Crystal record: Rh2NiIn3 (P-3m1)

The starting structure is a calculated one from the Alexandria database (agm005781755).

Method
The geometry is from r2SCAN (our DFT code, 500 eV cutoff) under symmetry constraints. Single-point runs followed with the hybrid HSE06 (our DFT code). Values from PBEsol (our DFT code) and the machine-learned potential PET-OMat-S follow a separate relaxation.

Computing times, on virtual CPUs of a shared AMD EPYC server
Method | k-points | One run
r2SCAN (our DFT code) | 8×8×3 | 58 s on 1 CPU
r2SCAN (VASP) | 8×8×3 | not given
PBEsol (our DFT code) | 8×8×3 | 35 s on 1 CPU
r2SCAN (our DFT code, second run) | 8×8×3 | 36 s on 1 CPU
OFR2 (VASP) | 8×8×3 | not given
HSE06 (our DFT code) | 8×8×3 | 43 s on 8 CPUs
HSE12s (our DFT code) | 8×8×3 | 62 s on 8 CPUs
PET-OMat-S | n/a | 1 s on 1 CPU
One run is the wall time to compute the 12-atom cell from scratch, at fixed geometry with those k-points, plus any analysis of its bands, orbitals and charges, which differs between methods.

The properties listed below are for a state with no moment on Ni. HSE06 tends to make a metal's bands too wide and its moments too large, so a GGA is often nearer to measurement. The density of states is a broadened average over interpolated bands, and can be 20% or more from the value at the Fermi level itself.

Structure
The crystal is trigonal, P-3m1 (No. 164), with a = 4.500 Å, c = 11.016 Å. Its sites are Ni 2d (1/3, 2/3, 0.1682); Rh 1a (0, 0, 0), 1b (0, 0, 1/2), 2d (2/3, 1/3, 0.3326); In 2c (0, 0, 0.2467), 2d (1/3, 2/3, 0.4141), 2d (2/3, 1/3, 0.0822).

Properties
Property | Method and value
Formation energy (eV/atom) | r2SCAN gives −0.357, PBEsol gives −0.307, PET-OMat-S gives −0.274
Volume per atom (Å³) | r2SCAN gives 16.10, PBEsol gives 15.87, PET-OMat-S gives 16.62
Bulk modulus (GPa) | PBEsol gives 162
Density of states within 0.4 eV of E_F (states/eV per atom) | r2SCAN gives 0.53, HSE06 gives 0.40, PBEsol gives 0.55
Highest phonon at Γ (cm⁻¹) | PBEsol gives 191, PET-OMat-S gives 175

It has no band gap in r2SCAN, and the states at the Fermi level are mainly Rh d and Ni d. It has none in HSE06 or HSE12s either.

Stability
At 0 K, PBEsol finds no imaginary vibration at the zone centre, though PET-OMat-S finds almost no stiffness against one strain.